Relaxed structures: As2Se3

A uniaxial stress strained a sheet of As2Se3 along a shortest lattice vector. Positive strain is tensile. The atoms and the rest of the lattice relaxed, so that the only stress is the imposed one.

A sheet of As2Se3, -1.6% uniaxial strain along a shortest lattice vector, relaxed in PBEsol:
10
Lattice="4.0836 0 0 0 12.0554 0 0 0 16.2472" pbc="T T F"
Se 2.139 4.833 6.65
Se 2.139 10.164 6.65
As 3.679 3.114 7.509
As 3.679 11.883 7.509
Se 0.188 7.499 7.605
Se 2.23 1.471 8.642
As 1.638 5.856 8.738
As 1.638 9.142 8.738
Se 0.097 4.136 9.597
Se 0.097 10.861 9.597

A sheet of As2Se3, -0.8% uniaxial strain along a shortest lattice vector, relaxed in PBEsol:
10
Lattice="4.1168 0 0 0 12.0313 0 0 0 16.2472" pbc="T T F"
Se 2.161 4.831 6.655
Se 2.161 10.137 6.655
As 3.702 3.112 7.501
As 3.702 11.856 7.501
Se 0.195 7.484 7.62
Se 2.253 1.468 8.627
As 1.644 5.84 8.746
As 1.644 9.128 8.746
Se 0.102 4.121 9.593
Se 0.102 10.847 9.593

A sheet of As2Se3, +0.8% uniaxial strain along a shortest lattice vector, relaxed in PBEsol:
10
Lattice="4.1832 0 0 0 11.9837 0 0 0 16.2472" pbc="T T F"
Se 2.203 4.82 6.662
Se 2.203 10.088 6.662
As 3.749 3.105 7.492
As 3.749 11.803 7.492
Se 0.209 7.454 7.641
Se 2.3 1.462 8.607
As 1.657 5.811 8.755
As 1.657 9.097 8.755
Se 0.112 4.096 9.586
Se 0.112 10.812 9.586

A sheet of As2Se3, +1.6% uniaxial strain along a shortest lattice vector, relaxed in PBEsol:
10
Lattice="4.2164 0 0 0 11.9606 0 0 0 16.2472" pbc="T T F"
Se 2.224 4.816 6.665
Se 2.224 10.064 6.665
As 3.772 3.103 7.487
As 3.772 11.777 7.487
Se 0.216 7.44 7.651
Se 2.324 1.459 8.596
As 1.664 5.797 8.76
As 1.664 9.083 8.76
Se 0.116 4.083 9.582
Se 0.116 10.796 9.582

A sheet of As2Se3, +1.6% uniaxial strain along a shortest lattice vector, relaxed in r2SCAN (doubtful: it relaxed to a cell whose proportions differ from the given one's by over 8%):
10
Lattice="4.6889 0 0 0 11.8384 0 0 0 16.2472" pbc="T T F"
Se 2.522 4.849 6.739
Se 2.522 9.879 6.739
As 4.096 3.14 7.396
As 4.096 11.587 7.396
Se 0.343 7.364 7.842
Se 2.687 1.445 8.405
As 1.751 5.668 8.851
As 1.751 9.06 8.851
Se 0.177 3.96 9.508
Se 0.177 10.768 9.508

A sheet of As2Se3, +1.6% uniaxial strain along a shortest lattice vector, other dimensions held, relaxed in PBEsol:
10
Lattice="4.2164 0 0 0 12.0076 0 0 0 16.2472" pbc="T T F"
Se 2.223 4.83 6.666
Se 2.223 10.108 6.666
As 3.772 3.116 7.489
As 3.772 11.822 7.489
Se 0.22 7.469 7.65
Se 2.328 1.465 8.597
As 1.663 5.818 8.758
As 1.663 9.12 8.758
Se 0.115 4.104 9.581
Se 0.115 10.834 9.581
